Relaxed structures: SrGa4O7

A uniaxial stress strained SrGa4O7 along [001]. Positive strain is tensile. The atoms and the rest of the lattice relaxed, so that the only stress is the imposed one.

SrGa4O7 (C2/c), relaxed in r2SCAN+D4:
{"group": "C2/c", "cell": {"a": 13.445, "b": 9.183, "c": 5.695, "beta": 105.76}, "sites": [["Ga", "8f", 0.1195, 0.4398, 0.7593], ["Ga", "8f", 0.1684, 0.0884, 0.7967], ["O", "4e", 0, 0.4647, 0.25], ["O", "8f", 0.1162, 0.0462, 0.0533], ["O", "8f", 0.1208, 0.2579, 0.6446], ["O", "8f", 0.1885, 0.436, 0.0949], ["Sr", "4e", 0, 0.1869, 0.25]]}

SrGa4O7 (C2/c), -0.8% uniaxial strain along [001], relaxed in HSE06:
{"group": "C2/c", "cell": {"a": 13.523, "b": 9.256, "c": 5.673, "beta": 105.5}, "sites": [["Ga", "8f", 0.1194, 0.4386, 0.7575], ["Ga", "8f", 0.1683, 0.0877, 0.799], ["O", "4e", 0, 0.4674, 0.25], ["O", "8f", 0.1167, 0.0472, 0.0581], ["O", "8f", 0.1204, 0.2564, 0.6477], ["O", "8f", 0.1893, 0.4393, 0.093], ["Sr", "4e", 0, 0.1884, 0.25]]}

SrGa4O7 (C2/c), -0.8% uniaxial strain along [001], relaxed in PBEsol:
{"group": "C2/c", "cell": {"a": 13.52, "b": 9.225, "c": 5.66, "beta": 105.74}, "sites": [["Ga", "8f", 0.1185, 0.4391, 0.7547], ["Ga", "8f", 0.1688, 0.0886, 0.7982], ["O", "4e", 0, 0.4634, 0.25], ["O", "8f", 0.1154, 0.0468, 0.0551], ["O", "8f", 0.1199, 0.2568, 0.6413], ["O", "8f", 0.1884, 0.4356, 0.093], ["Sr", "4e", 0, 0.185, 0.25]]}

SrGa4O7 (C2/c), -0.8% uniaxial strain along [001], relaxed in r2SCAN:
{"group": "C2/c", "cell": {"a": 13.507, "b": 9.234, "c": 5.666, "beta": 105.59}, "sites": [["Ga", "8f", 0.1192, 0.4392, 0.7586], ["Ga", "8f", 0.1689, 0.0885, 0.7971], ["O", "4e", 0, 0.4656, 0.25], ["O", "8f", 0.1164, 0.0458, 0.054], ["O", "8f", 0.1209, 0.2575, 0.6457], ["O", "8f", 0.1886, 0.4368, 0.0952], ["Sr", "4e", 0, 0.1865, 0.25]]}

SrGa4O7 (C2/c), -0.8% uniaxial strain along [001], relaxed in r2SCAN+D4:
{"group": "C2/c", "cell": {"a": 13.464, "b": 9.2, "c": 5.649, "beta": 105.51}, "sites": [["Ga", "8f", 0.1193, 0.4393, 0.7588], ["Ga", "8f", 0.1689, 0.0888, 0.7966], ["O", "4e", 0, 0.4652, 0.25], ["O", "8f", 0.1164, 0.0466, 0.0545], ["O", "8f", 0.1213, 0.2579, 0.6437], ["O", "8f", 0.1884, 0.4353, 0.0958], ["Sr", "4e", 0, 0.1869, 0.25]]}

SrGa4O7 (C2/c), +0.8% uniaxial strain along [001], relaxed in HSE06:
{"group": "C2/c", "cell": {"a": 13.491, "b": 9.219, "c": 5.765, "beta": 106.01}, "sites": [["Ga", "8f", 0.1199, 0.4395, 0.7589], ["Ga", "8f", 0.1675, 0.0871, 0.7987], ["O", "4e", 0, 0.4661, 0.25], ["O", "8f", 0.1165, 0.0462, 0.0549], ["O", "8f", 0.1197, 0.2566, 0.6494], ["O", "8f", 0.1895, 0.4405, 0.0918], ["Sr", "4e", 0, 0.1883, 0.25]]}

SrGa4O7 (C2/c), +0.8% uniaxial strain along [001], relaxed in PBEsol:
{"group": "C2/c", "cell": {"a": 13.481, "b": 9.187, "c": 5.751, "beta": 106.18}, "sites": [["Ga", "8f", 0.1191, 0.4399, 0.7563], ["Ga", "8f", 0.1678, 0.0879, 0.7984], ["O", "4e", 0, 0.4624, 0.25], ["O", "8f", 0.1152, 0.0463, 0.053], ["O", "8f", 0.1191, 0.2569, 0.6431], ["O", "8f", 0.1886, 0.437, 0.0916], ["Sr", "4e", 0, 0.1855, 0.25]]}

SrGa4O7 (C2/c), +0.8% uniaxial strain along [001], relaxed in r2SCAN:
{"group": "C2/c", "cell": {"a": 13.47, "b": 9.198, "c": 5.758, "beta": 106.07}, "sites": [["Ga", "8f", 0.1197, 0.44, 0.7599], ["Ga", "8f", 0.168, 0.0878, 0.7971], ["O", "4e", 0, 0.4646, 0.25], ["O", "8f", 0.1161, 0.0451, 0.0515], ["O", "8f", 0.1201, 0.2577, 0.6474], ["O", "8f", 0.1888, 0.4381, 0.0938], ["Sr", "4e", 0, 0.1867, 0.25]]}

SrGa4O7 (C2/c), +0.8% uniaxial strain along [001], relaxed in r2SCAN+D4:
{"group": "C2/c", "cell": {"a": 13.426, "b": 9.166, "c": 5.74, "beta": 106.0}, "sites": [["Ga", "8f", 0.1198, 0.4402, 0.7599], ["Ga", "8f", 0.1679, 0.0881, 0.7968], ["O", "4e", 0, 0.4641, 0.25], ["O", "8f", 0.1161, 0.0459, 0.0521], ["O", "8f", 0.1204, 0.258, 0.6455], ["O", "8f", 0.1886, 0.4367, 0.0942], ["Sr", "4e", 0, 0.187, 0.25]]}

SrGa4O7 (C2/c), +1.6% uniaxial strain along [001], relaxed in HSE06:
{"group": "C2/c", "cell": {"a": 13.475, "b": 9.201, "c": 5.81, "beta": 106.26}, "sites": [["Ga", "8f", 0.1201, 0.4399, 0.7596], ["Ga", "8f", 0.1671, 0.0867, 0.7986], ["O", "4e", 0, 0.4656, 0.25], ["O", "8f", 0.1164, 0.0457, 0.0535], ["O", "8f", 0.1194, 0.2568, 0.6502], ["O", "8f", 0.1895, 0.4411, 0.0913], ["Sr", "4e", 0, 0.1884, 0.25]]}

SrGa4O7 (C2/c), +1.6% uniaxial strain along [001], relaxed in PBEsol:
{"group": "C2/c", "cell": {"a": 13.463, "b": 9.169, "c": 5.797, "beta": 106.41}, "sites": [["Ga", "8f", 0.1193, 0.4403, 0.757], ["Ga", "8f", 0.1674, 0.0875, 0.7983], ["O", "4e", 0, 0.4619, 0.25], ["O", "8f", 0.1151, 0.046, 0.0519], ["O", "8f", 0.1187, 0.257, 0.6439], ["O", "8f", 0.1886, 0.4376, 0.091], ["Sr", "4e", 0, 0.1856, 0.25]]}

SrGa4O7 (C2/c), +1.6% uniaxial strain along [001], relaxed in r2SCAN:
{"group": "C2/c", "cell": {"a": 13.452, "b": 9.181, "c": 5.803, "beta": 106.32}, "sites": [["Ga", "8f", 0.1199, 0.4404, 0.7605], ["Ga", "8f", 0.1675, 0.0874, 0.7971], ["O", "4e", 0, 0.4641, 0.25], ["O", "8f", 0.1161, 0.0447, 0.0503], ["O", "8f", 0.1197, 0.2577, 0.6483], ["O", "8f", 0.1888, 0.4387, 0.0932], ["Sr", "4e", 0, 0.1868, 0.25]]}

SrGa4O7 (C2/c), +1.6% uniaxial strain along [001], relaxed in r2SCAN+D4:
{"group": "C2/c", "cell": {"a": 13.407, "b": 9.15, "c": 5.786, "beta": 106.25}, "sites": [["Ga", "8f", 0.12, 0.4406, 0.7605], ["Ga", "8f", 0.1674, 0.0877, 0.7968], ["O", "4e", 0, 0.4636, 0.25], ["O", "8f", 0.116, 0.0455, 0.051], ["O", "8f", 0.12, 0.258, 0.6464], ["O", "8f", 0.1887, 0.4373, 0.0935], ["Sr", "4e", 0, 0.1871, 0.25]]}

SrGa4O7 (C2/c), +1.6% uniaxial strain along [001], other dimensions held, relaxed in HSE06:
{"group": "C2/c", "cell": {"a": 13.524, "b": 9.238, "c": 5.81, "beta": 106.01}, "sites": [["Ga", "8f", 0.1201, 0.4394, 0.7602], ["Ga", "8f", 0.1675, 0.0865, 0.7993], ["O", "4e", 0, 0.4666, 0.25], ["O", "8f", 0.1168, 0.0455, 0.0547], ["O", "8f", 0.1194, 0.2563, 0.652], ["O", "8f", 0.1896, 0.4422, 0.0913], ["Sr", "4e", 0, 0.1888, 0.25]]}

SrGa4O7 (C2/c), +1.6% uniaxial strain along [001], other dimensions held, relaxed in PBEsol:
{"group": "C2/c", "cell": {"a": 13.517, "b": 9.205, "c": 5.797, "beta": 106.2}, "sites": [["Ga", "8f", 0.1193, 0.4398, 0.7574], ["Ga", "8f", 0.1677, 0.0873, 0.7989], ["O", "4e", 0, 0.463, 0.25], ["O", "8f", 0.1154, 0.0458, 0.0529], ["O", "8f", 0.1186, 0.2565, 0.6456], ["O", "8f", 0.1888, 0.4389, 0.0909], ["Sr", "4e", 0, 0.1859, 0.25]]}

SrGa4O7 (C2/c), +1.6% uniaxial strain along [001], other dimensions held, relaxed in r2SCAN:
{"group": "C2/c", "cell": {"a": 13.505, "b": 9.215, "c": 5.803, "beta": 106.07}, "sites": [["Ga", "8f", 0.1199, 0.4399, 0.7611], ["Ga", "8f", 0.1679, 0.0872, 0.7976], ["O", "4e", 0, 0.4651, 0.25], ["O", "8f", 0.1164, 0.0445, 0.0514], ["O", "8f", 0.1196, 0.2572, 0.65], ["O", "8f", 0.189, 0.4399, 0.0932], ["Sr", "4e", 0, 0.1871, 0.25]]}

SrGa4O7 (C2/c), +1.6% uniaxial strain along [001], other dimensions held, relaxed in r2SCAN+D4:
{"group": "C2/c", "cell": {"a": 13.461, "b": 9.182, "c": 5.786, "beta": 105.98}, "sites": [["Ga", "8f", 0.12, 0.4401, 0.7612], ["Ga", "8f", 0.1678, 0.0875, 0.7975], ["O", "4e", 0, 0.4646, 0.25], ["O", "8f", 0.1164, 0.0454, 0.0522], ["O", "8f", 0.1198, 0.2575, 0.6481], ["O", "8f", 0.1888, 0.4385, 0.0936], ["Sr", "4e", 0, 0.1875, 0.25]]}
